Relaxed structures: HfTiS2Se2

In HfTiS2Se2, one S atom in 8 (next to 2 Hf and 1 Ti) was replaced by N or P. All runs used one cell of 24 atoms, in which the atoms and the lattice relaxed.

N substituting for S (next to 2 Hf and 1 Ti) in HfTiS2Se2 (Pm), 1 in 8, relaxed in PBE+D3(BJ) (VASP):
24
Lattice="-5.7661 0 -6.099 5.8292 0 -6.1614 -5.7976 -7.0513 0.0312" pbc="T T T"
S -1.427 -1.78 -11.184
S -4.373 -7.047 -10.12
S -4.373 -3.53 -10.12
Ti -5.772 -5.288 -9.197
Ti 0.052 -1.753 -9.232
Se -1.533 -3.534 -8.272
Se -7.335 -7.045 -8.183
Se -4.174 -5.288 -7.224
Se -4.208 -1.8 -7.166
Se 1.59 -1.725 -7.197
Hf -0.011 -3.519 -6.109
Hf 5.786 -0.007 -6.14
Hf -5.86 -6.943 -5.959
Hf -5.86 -3.634 -5.959
S -1.456 -5.288 -5.075
S -1.459 -1.745 -5.054
N -6.578 -5.288 -4.988
S -4.335 -3.464 -3.964
S 1.463 -0.061 -3.995
Ti -5.817 -5.288 -3.266
Ti 0.02 -1.773 -3.102
Se -7.362 -7.043 -2.111
Se -1.569 -3.532 -2.084
Se -4.224 -5.288 -1.05

P substituting for S (next to 2 Hf and 1 Ti) in HfTiS2Se2 (Pm), 1 in 8, relaxed in PBE+D3(BJ) (VASP):
24
Lattice="-5.7343 0 -6.1028 5.8213 0 -6.1883 -5.7778 -7.0858 0.0427" pbc="T T T"
Hf -5.704 -7.081 -12.211
S -1.366 -1.765 -11.212
S -4.286 -7.079 -10.13
S -4.286 -3.55 -10.13
Ti 0.093 -1.754 -9.255
Ti -5.68 -5.314 -9.209
Se -1.493 -3.522 -8.262
Se -7.268 -7.078 -8.226
Se -4.127 -5.314 -7.2
Se -4.127 -1.776 -7.184
Se 1.651 -1.767 -7.227
Hf 0.03 -3.548 -6.108
Hf -5.755 -7.076 -6.036
Hf -5.755 -3.552 -6.036
S -1.41 -5.314 -5.077
S -1.41 -1.778 -5.066
P -7.262 -5.314 -5.016
S -4.341 -3.535 -3.973
S 1.436 -0.008 -4.016
Ti -5.777 -5.314 -3.134
Ti 0.05 -1.789 -3.11
Se -1.533 -3.55 -2.123
Se -1.536 -0.021 -2.116
Se -4.168 -5.314 -1.028
